Orthorhombic La2ScTe from first principles

La2ScTe was modelled from La2BiTe (I41/amd) by rearranging the Te and Bi atoms into a pattern of space group Cmme, then replacing Bi by Sc.

The DFT code relaxed the cell in r2SCAN, with the DFT code's soft PAW datasets, plane waves to 500 eV, Gaussian smearing of 0.1 eV. A copy was also relaxed with the hybrid HSE06, PBEsol and the machine-learned potential PET-MAD-S 1.6.

Computing times, on virtual CPUs of a shared AMD EPYC server
Method | k-points | One run
r2SCAN | 4×4×4 | 1.7 min on 2 CPUs
PBEsol | 4×4×4 | 1.8 min on 1 CPU
HSE06 | 4×4×4 | 2.6 min on 8 CPUs
PET-MAD-S 1.6 | n/a | 1.1 s on 1 CPU
One run is the wall time to compute the 16-atom cell from scratch, at fixed geometry with those k-points, plus any analysis of its bands, orbitals and charges, which differs between methods.

The cell's proportions changed by 42% as it relaxed. A machine-learned potential finds that this structure, once disturbed, distorts and gains at least 139 meV per atom. HSE06 tends to make a metal's bands too wide and its moments too large, so a GGA is often nearer to measurement. The density of states is a broadened average over interpolated bands, and can be 20% or more from the value at the Fermi level itself.

Method | Formation energy (eV/atom) | Volume per atom (Å³) | Density of states within 0.4 eV of E_F (states/eV per atom) | Highest phonon at Γ (cm⁻¹)
r2SCAN | −0.522 | 33.97 | 1.19 | n/a
HSE06 | −0.522 | 33.88 | 0.89 | n/a
PBEsol | −0.414 | 31.85 | 1.33 | 176
PET-MAD-S 1.6 | −0.495 | 33.67 | n/a | 170

It has no band gap in r2SCAN, and the states at the Fermi level are mainly La d and Sc d. It has none in HSE06 either.

At 0 K, r2SCAN finds a vibration that is very soft or unstable.

data_La2ScTe
_symmetry_space_group_name_H-M 'Cmme'
_symmetry_Int_Tables_number 67
_cell_length_a 7.804
_cell_length_b 13.135
_cell_length_c 10.604
_cell_angle_alpha 90
_cell_angle_beta 90
_cell_angle_gamma 90
loop_
_atom_site_label
_atom_site_fract_x
_atom_site_fract_y
_atom_site_fract_z
Te1 0 0.25 0.7466
Te2 0.25 0 0.5
Sc1 0.25 0 0
La1 0 0.0137 0.7406
La2 0.25 0.25 0.5
La3 0.25 0.25 0
Sc2 0 0.25 0.2307